Relaxed structures: Mg2HgZn5S8

One point defect at a time was put into Mg2HgZn5S8: S vacancy (site 2 of 8); S vacancy (site 8 of 8); Zn vacancy (site 3 of 5). The perfect cell has 64 atoms. Its lattice was held, and the atoms relaxed.

Mg2HgZn5S8 (P3m1), relaxed in r2SCAN+D4:
{"group": "P3m1", "cell": {"a": 3.876, "c": 25.613}, "sites": [["Hg", "1a", 0, 0, 0.8805], ["Mg", "1b", "1/3", "2/3", 0.1319], ["Mg", "1b", "1/3", "2/3", 0.7403], ["S", "1a", 0, 0, 0.3476], ["S", "1a", 0, 0, 0.7062], ["S", "1a", 0, 0, 0.9784], ["S", "1b", "1/3", "2/3", 0.2271], ["S", "1b", "1/3", "2/3", 0.4671], ["S", "1b", "1/3", "2/3", 0.8352], ["S", "1c", "2/3", "1/3", 0.0978], ["S", "1c", "2/3", "1/3", 0.5866], ["Zn", "1a", 0, 0, 0.2569], ["Zn", "1a", 0, 0, 0.6155], ["Zn", "1b", "1/3", "2/3", 0.3764], ["Zn", "1c", "2/3", "1/3", 0.007], ["Zn", "1c", "2/3", "1/3", 0.4959]]}

A neutral S vacancy (site 2 of 8) in Mg2HgZn5S8 (P3m1), 64-atom cell, relaxed in r2SCAN:
{"group": "P3m1", "cell": {"a": 7.782, "c": 25.706}, "sites": [["Hg", "1a", 0, 0, 0.062], ["Hg", "3d", 0.0278, 0.5139, 0.1391], ["Mg", "1c", "2/3", "1/3", 0.2597], ["Mg", "1c", "2/3", "1/3", 0.8716], ["Mg", "3d", 0.163, 0.326, 0.2533], ["Mg", "3d", 0.1668, 0.3336, 0.871], ["S", "1a", 0, 0, 0.2922], ["S", "1a", 0, 0, 0.6532], ["S", "1b", "1/3", "2/3", 0.412], ["S", "1b", "1/3", "2/3", 0.9042], ["S", "1c", "2/3", "1/3", 0.1663], ["S", "1c", "2/3", "1/3", 0.5327], ["S", "1c", "2/3", "1/3", 0.7758], ["S", "3d", 0, 0.5, 0.6535], ["S", "3d", 0.0055, 0.5028, 0.0281], ["S", "3d", 0.0063, 0.5031, 0.2899], ["S", "3d", 0.1391, 0.2781, 0.1568], ["S", "3d", 0.1663, 0.3326, 0.7752], ["S", "3d", 0.1665, 0.3331, 0.5324], ["S", "3d", 0.3309, 0.1654, 0.9071], ["S", "3d", 0.3346, 0.1673, 0.4114], ["Zn", "1a", 0, 0, 0.3826], ["Zn", "1a", 0, 0, 0.7441], ["Zn", "1b", "1/3", "2/3", 0.5028], ["Zn", "1b", "1/3", "2/3", 0.9952], ["Zn", "1c", "2/3", "1/3", 0.6236], ["Zn", "3d", 0.0002, 0.5001, 0.7446], ["Zn", "3d", 0.0023, 0.5012, 0.381], ["Zn", "3d", 0.1667, 0.3334, 0.6234], ["Zn", "3d", 0.334, 0.167, 0.5023], ["Zn", "3d", 0.3705, 0.1853, 0.997]]}

A neutral S vacancy (site 2 of 8) in Mg2HgZn5S8 (P3m1), 64-atom cell, relaxed in PBEsol:
{"group": "P3m1", "cell": {"a": 7.738, "c": 25.571}, "sites": [["Hg", "1a", 0, 0, 0.0645], ["Hg", "3d", 0.0257, 0.5128, 0.1373], ["Mg", "1c", "2/3", "1/3", 0.2599], ["Mg", "1c", "2/3", "1/3", 0.8727], ["Mg", "3d", 0.1629, 0.3259, 0.2519], ["Mg", "3d", 0.1666, 0.3331, 0.8712], ["S", "1a", 0, 0, 0.2919], ["S", "1a", 0, 0, 0.6531], ["S", "1b", "1/3", "2/3", 0.412], ["S", "1b", "1/3", "2/3", 0.9053], ["S", "1c", "2/3", "1/3", 0.1658], ["S", "1c", "2/3", "1/3", 0.5325], ["S", "1c", "2/3", "1/3", 0.7761], ["S", "3d", 0.006, 0.503, 0.0293], ["S", "3d", 0.0076, 0.5038, 0.2898], ["S", "3d", 0.1378, 0.2757, 0.1548], ["S", "3d", 0.1663, 0.3325, 0.775], ["S", "3d", 0.1665, 0.333, 0.5323], ["S", "3d", 0.3301, 0.165, 0.9086], ["S", "3d", 0.3346, 0.1673, 0.4111], ["S", "3d", 0.5001, 0.0001, 0.6535], ["Zn", "1a", 0, 0, 0.3824], ["Zn", "1a", 0, 0, 0.744], ["Zn", "1b", "1/3", "2/3", 0.5028], ["Zn", "1b", "1/3", "2/3", 0.9961], ["Zn", "1c", "2/3", "1/3", 0.6235], ["Zn", "3d", 0.0026, 0.5013, 0.3809], ["Zn", "3d", 0.1667, 0.3334, 0.6234], ["Zn", "3d", 0.3339, 0.1669, 0.5022], ["Zn", "3d", 0.3646, 0.1823, 0.9987], ["Zn", "3d", 0.5001, 0.0002, 0.7446]]}

A neutral S vacancy (site 2 of 8) in Mg2HgZn5S8 (P3m1), 64-atom cell, relaxed in r2SCAN+D4:
{"group": "P3m1", "cell": {"a": 7.752, "c": 25.613}, "sites": [["Hg", "1a", 0, 0, 0.0629], ["Hg", "3d", 0.0276, 0.5138, 0.1382], ["Mg", "1c", "2/3", "1/3", 0.2596], ["Mg", "1c", "2/3", "1/3", 0.8722], ["Mg", "3d", 0.1629, 0.3258, 0.2528], ["Mg", "3d", 0.1667, 0.3333, 0.8711], ["S", "1a", 0, 0, 0.292], ["S", "1a", 0, 0, 0.6533], ["S", "1b", "1/3", "2/3", 0.4119], ["S", "1b", "1/3", "2/3", 0.9044], ["S", "1c", "2/3", "1/3", 0.1661], ["S", "1c", "2/3", "1/3", 0.5326], ["S", "1c", "2/3", "1/3", 0.7762], ["S", "3d", 0.0056, 0.5028, 0.0284], ["S", "3d", 0.0066, 0.5033, 0.2896], ["S", "3d", 0.1385, 0.277, 0.1563], ["S", "3d", 0.1663, 0.3325, 0.7754], ["S", "3d", 0.1665, 0.3331, 0.5324], ["S", "3d", 0.3304, 0.1652, 0.9076], ["S", "3d", 0.3347, 0.1673, 0.4112], ["S", "3d", 0.5, 0, 0.6536], ["Zn", "1a", 0, 0, 0.3824], ["Zn", "1a", 0, 0, 0.7442], ["Zn", "1b", "1/3", "2/3", 0.5028], ["Zn", "1b", "1/3", "2/3", 0.9955], ["Zn", "1c", "2/3", "1/3", 0.6236], ["Zn", "3d", 0.0024, 0.5012, 0.3808], ["Zn", "3d", 0.1667, 0.3334, 0.6234], ["Zn", "3d", 0.334, 0.167, 0.5022], ["Zn", "3d", 0.3668, 0.1834, 0.9977], ["Zn", "3d", 0.5, 0, 0.7447]]}

A neutral S vacancy (site 8 of 8) in Mg2HgZn5S8 (P3m1), 64-atom cell, relaxed in r2SCAN:
{"group": "P3m1", "cell": {"a": 7.782, "c": 25.706}, "sites": [["Hg", "1c", "2/3", "1/3", 0.1198], ["Hg", "3d", 0.1642, 0.3284, 0.1151], ["Mg", "1b", "1/3", "2/3", 0.2558], ["Mg", "1b", "1/3", "2/3", 0.8686], ["Mg", "3d", 0.3139, 0.1569, 0.874], ["Mg", "3d", 0.3325, 0.1663, 0.2585], ["S", "1a", 0, 0, 0.4136], ["S", "1b", "1/3", "2/3", 0.1594], ["S", "1b", "1/3", "2/3", 0.5342], ["S", "1b", "1/3", "2/3", 0.7738], ["S", "1c", "2/3", "1/3", 0.0212], ["S", "1c", "2/3", "1/3", 0.293], ["S", "1c", "2/3", "1/3", 0.657], ["S", "3d", 0.1614, 0.3229, 0.0168], ["S", "3d", 0.1664, 0.3328, 0.6545], ["S", "3d", 0.1677, 0.3354, 0.2928], ["S", "3d", 0.3285, 0.1643, 0.7778], ["S", "3d", 0.3304, 0.1652, 0.1632], ["S", "3d", 0.3339, 0.1669, 0.5345], ["S", "3d", 0.5, 0.0001, 0.4137], ["S", "3d", 0.5003, 0.0006, 0.902], ["Zn", "1a", 0, 0, 0.5047], ["Zn", "1a", 0, 0, 0.9705], ["Zn", "1b", "1/3", "2/3", 0.6252], ["Zn", "1c", "2/3", "1/3", 0.3838], ["Zn", "1c", "2/3", "1/3", 0.749], ["Zn", "3d", 0.0027, 0.5014, 0.9934], ["Zn", "3d", 0.1661, 0.3321, 0.7453], ["Zn", "3d", 0.167, 0.3339, 0.3837], ["Zn", "3d", 0.3348, 0.1674, 0.6254], ["Zn", "3d", 0.5, 0, 0.5046]]}

A neutral S vacancy (site 8 of 8) in Mg2HgZn5S8 (P3m1), 64-atom cell, relaxed in PBEsol:
{"group": "P3m1", "cell": {"a": 7.738, "c": 25.571}, "sites": [["Hg", "1c", "2/3", "1/3", 0.1195], ["Hg", "3d", 0.164, 0.328, 0.1149], ["Mg", "1b", "1/3", "2/3", 0.2551], ["Mg", "1b", "1/3", "2/3", 0.8684], ["Mg", "3d", 0.3082, 0.1541, 0.8742], ["Mg", "3d", 0.3324, 0.1662, 0.2583], ["S", "1a", 0, 0, 0.4137], ["S", "1b", "1/3", "2/3", 0.1582], ["S", "1b", "1/3", "2/3", 0.5343], ["S", "1b", "1/3", "2/3", 0.7732], ["S", "1c", "2/3", "1/3", 0.0213], ["S", "1c", "2/3", "1/3", 0.2934], ["S", "1c", "2/3", "1/3", 0.657], ["S", "3d", 0.1616, 0.3231, 0.0169], ["S", "3d", 0.1664, 0.3328, 0.6543], ["S", "3d", 0.1679, 0.3358, 0.2932], ["S", "3d", 0.3285, 0.1643, 0.7775], ["S", "3d", 0.3305, 0.1653, 0.1624], ["S", "3d", 0.3339, 0.167, 0.5345], ["S", "3d", 0.5, 0.0001, 0.4139], ["S", "3d", 0.5008, 0.0016, 0.9022], ["Zn", "1a", 0, 0, 0.505], ["Zn", "1a", 0, 0, 0.9728], ["Zn", "1b", "1/3", "2/3", 0.6253], ["Zn", "1c", "2/3", "1/3", 0.3843], ["Zn", "1c", "2/3", "1/3", 0.7491], ["Zn", "3d", 0, 0.5, 0.5048], ["Zn", "3d", 0.002, 0.501, 0.9931], ["Zn", "3d", 0.1659, 0.3317, 0.7452], ["Zn", "3d", 0.167, 0.334, 0.3841], ["Zn", "3d", 0.335, 0.1675, 0.6255]]}

A neutral S vacancy (site 8 of 8) in Mg2HgZn5S8 (P3m1), 64-atom cell, relaxed in r2SCAN+D4:
{"group": "P3m1", "cell": {"a": 7.752, "c": 25.613}, "sites": [["Hg", "1c", "2/3", "1/3", 0.1197], ["Hg", "3d", 0.1639, 0.3279, 0.1148], ["Mg", "1b", "1/3", "2/3", 0.2555], ["Mg", "1b", "1/3", "2/3", 0.8685], ["Mg", "3d", 0.3123, 0.1562, 0.8741], ["Mg", "3d", 0.3325, 0.1662, 0.2586], ["S", "1a", 0, 0, 0.4136], ["S", "1b", "1/3", "2/3", 0.1592], ["S", "1b", "1/3", "2/3", 0.5343], ["S", "1b", "1/3", "2/3", 0.7738], ["S", "1c", "2/3", "1/3", 0.0212], ["S", "1c", "2/3", "1/3", 0.293], ["S", "1c", "2/3", "1/3", 0.6572], ["S", "3d", 0.1611, 0.3222, 0.0165], ["S", "3d", 0.1664, 0.3328, 0.6545], ["S", "3d", 0.1678, 0.3356, 0.2928], ["S", "3d", 0.3283, 0.1642, 0.7779], ["S", "3d", 0.3303, 0.1651, 0.1633], ["S", "3d", 0.3339, 0.167, 0.5345], ["S", "3d", 0.5, 0.0001, 0.4138], ["S", "3d", 0.5004, 0.0008, 0.9019], ["Zn", "1a", 0, 0, 0.5048], ["Zn", "1a", 0, 0, 0.9699], ["Zn", "1b", "1/3", "2/3", 0.6253], ["Zn", "1c", "2/3", "1/3", 0.384], ["Zn", "1c", "2/3", "1/3", 0.7492], ["Zn", "3d", 0, 0.5, 0.5047], ["Zn", "3d", 0.0027, 0.5013, 0.9933], ["Zn", "3d", 0.166, 0.332, 0.7453], ["Zn", "3d", 0.167, 0.334, 0.3838], ["Zn", "3d", 0.335, 0.1675, 0.6255]]}

A neutral Zn vacancy (site 3 of 5) in Mg2HgZn5S8 (P3m1), 64-atom cell, spin-polarized, relaxed in PBEsol (doubtful):
{"group": "P3m1", "cell": {"a": 7.738, "c": 25.571}, "sites": [["Hg", "1b", "1/3", "2/3", 0.1191], ["Hg", "3d", 0.3337, 0.1668, 0.1193], ["Mg", "1a", 0, 0, 0.2604], ["Mg", "1a", 0, 0, 0.8661], ["Mg", "3d", 0.0002, 0.5001, 0.8667], ["Mg", "3d", 0.0005, 0.5002, 0.2608], ["S", "1a", 0, 0, 0.1641], ["S", "1a", 0, 0, 0.5359], ["S", "1a", 0, 0, 0.7709], ["S", "1b", "1/3", "2/3", 0.0219], ["S", "1b", "1/3", "2/3", 0.2955], ["S", "1b", "1/3", "2/3", 0.6509], ["S", "1c", "2/3", "1/3", 0.4139], ["S", "1c", "2/3", "1/3", 0.9025], ["S", "3d", 0.0004, 0.5002, 0.1643], ["S", "3d", 0.0008, 0.5004, 0.5327], ["S", "3d", 0.1662, 0.3323, 0.4147], ["S", "3d", 0.1665, 0.3329, 0.9025], ["S", "3d", 0.3331, 0.1665, 0.2947], ["S", "3d", 0.3334, 0.1667, 0.0221], ["S", "3d", 0.3365, 0.1682, 0.6506], ["S", "3d", 0.5, 0, 0.7715], ["Zn", "1b", "1/3", "2/3", 0.3871], ["Zn", "1b", "1/3", "2/3", 0.7415], ["Zn", "1c", "2/3", "1/3", 0.5054], ["Zn", "1c", "2/3", "1/3", 0.9926], ["Zn", "3d", 0.1633, 0.3265, 0.5066], ["Zn", "3d", 0.1665, 0.3331, 0.9926], ["Zn", "3d", 0.3331, 0.1665, 0.386], ["Zn", "3d", 0.3337, 0.1668, 0.7399], ["Zn", "3d", 0.5024, 0.0049, 0.6239]]}
